Relaxed structures: SbSeI

A uniaxial stress strained SbSeI along [100]. Positive strain is tensile. The atoms and the rest of the lattice relaxed, so that the only stress is the imposed one.

SbSeI (Pnma), -0.5% uniaxial strain along [100], relaxed in PBE+D3(BJ) (VASP):
{"group": "Pnma", "cell": {"a": 8.585, "b": 4.112, "c": 10.412}, "sites": [["I", "4c", 0.0156, 0.75, 0.6728], ["Sb", "4c", 0.1245, 0.75, 0.1287], ["Se", "4c", 0.1693, 0.25, 0.9501]]}

SbSeI (Pnma), +0.5% uniaxial strain along [100], relaxed in PBE+D3(BJ) (VASP):
{"group": "Pnma", "cell": {"a": 8.671, "b": 4.108, "c": 10.369}, "sites": [["I", "4c", 0.0161, 0.75, 0.6713], ["Sb", "4c", 0.1228, 0.75, 0.1296], ["Se", "4c", 0.1678, 0.25, 0.9499]]}

SbSeI (Pnma), +1% uniaxial strain along [100], relaxed in PBE+D3(BJ) (VASP):
{"group": "Pnma", "cell": {"a": 8.714, "b": 4.107, "c": 10.35}, "sites": [["I", "4c", 0.0164, 0.75, 0.6707], ["Sb", "4c", 0.1219, 0.75, 0.1301], ["Se", "4c", 0.1671, 0.25, 0.9499]]}

SbSeI (Pnma), +1% uniaxial strain along [100], other dimensions held, relaxed in PBE+D3(BJ) (VASP):
{"group": "Pnma", "cell": {"a": 8.714, "b": 4.11, "c": 10.39}, "sites": [["I", "4c", 0.0168, 0.75, 0.6715], ["Sb", "4c", 0.1214, 0.75, 0.1299], ["Se", "4c", 0.1674, 0.25, 0.9505]]}
